FeCo2Zn (Fm-3m)

This crystal was modelled from FeCo2Ga (Fm-3m) by replacing Ga by Zn.

We optimised the atoms and lattice with plane-wave r2SCAN in our DFT code, keeping the symmetry. For comparison we relaxed it with the hybrid HSE06 (our DFT code), PBEsol (our DFT code) and the machine-learned potential SevenNet-0.

Computing times, on virtual CPUs of a shared AMD EPYC server
Method | k-points | One run
r2SCAN (our DFT code) | 12×12×12 | 41 s on 1 CPU
PBEsol (our DFT code) | 12×12×12 | 29 s on 1 CPU
SCAN (VASP) | 12×12×12 | not given
r2SCAN+SOC (VASP) | 12×12×12 | not given
HSE06 (our DFT code) | 10×10×10 | 72 s on 8 CPUs
HISS (our DFT code) | 10×10×10 | 38 s on 8 CPUs
RPA@PBEsol (VASP) | n/a | not given
SevenNet-0 | n/a | under 1 s on 1 CPU
PBEsol+DMFT (w2dynamics) | 18×18×18 | not given
One run is the wall time to compute the 4-atom cell from scratch, at fixed geometry with those k-points, plus any analysis of its bands, orbitals and charges, which differs between methods. The RPA's time for a cell covers about twenty starts of its program, on the primitive cell and several k-meshes, which count as one run. DMFT's k-points and times are for primitive cells, which can have fewer atoms, and one run covers its bands and all the iterations of its loop.

r2SCAN tends to overstate a metal's moments. HSE06 tends to make a metal's bands too wide and its moments too large, so a GGA is often nearer to measurement. The density of states is a broadened average over interpolated bands, and can be 20% or more from the value at the Fermi level itself. Bulk FeCo2Zn was computed with parallel spins. At its relaxed geometry under PBEsol, one antiparallel start ends about 115 meV per magnetic atom higher, and no other order was tried.

The crystal is cubic, Fm-3m (No. 225), with a = 5.669 Å. Its sites are Fe 4a (0, 0, 0); Co 8c (1/4, 1/4, 1/4); Zn 4b (0, 0, 1/2).

Property | Method and value
Formation energy (eV/atom) | r2SCAN gives −0.064, HSE06 gives −0.151, PBEsol gives −0.043, SevenNet-0 gives −0.097
Spin moment per atom (μB) | r2SCAN gives 1.38, HSE06 gives 1.69, PBEsol gives 1.19
Volume per atom (Å³) | r2SCAN gives 11.38, HSE06 gives 12.61, PBEsol gives 11.03, SevenNet-0 gives 11.73
Bulk modulus (GPa) | r2SCAN gives 180, HSE06 gives 122, PBEsol gives 206, SevenNet-0 gives 162
Density of states at E_F (states/eV per atom) | r2SCAN gives 0.85, HSE06 gives 0.49, PBEsol gives 0.73
Shear modulus (GPa) | r2SCAN gives 71, HSE06 gives 70, PBEsol gives 84, SevenNet-0 gives 51
Highest phonon at Γ (cm⁻¹) | HSE06 gives 250, PBEsol gives 275, SevenNet-0 gives 231

It has no band gap in r2SCAN, and the states at the Fermi level are mainly Co d. It has none in HSE06 or HISS either. Dynamical mean-field theory (PBEsol+DMFT in w2dynamics; U = 7.3 eV and J = 0.88 eV on Co d; U = 6.6 eV and J = 0.82 eV on Fe d) describes the paramagnet at 600 K. Such results depend on U and J. The paramagnet is a bad metal, in which d electrons of Fe scatter too strongly to form quasiparticles, so it has no mass enhancement. It has unscreened d moments of up to 2.5 μB.

At 0 K, PBEsol finds no imaginary vibration at the zone centre. The RPA's numerical error is about 5 meV per atom in a crystal with a clear gap and 15 in one without (40 in a magnetic metal), or at times three times that, so it doesn't resolve smaller differences. Its formation energies count from magnetic elements whose own energies can be 0.1 to 0.2 eV per atom off. In RPA@PBEsol (VASP), at the r2SCAN geometry and so with some strain energy, this crystal's formation energy from the elements is −0.067 eV/atom.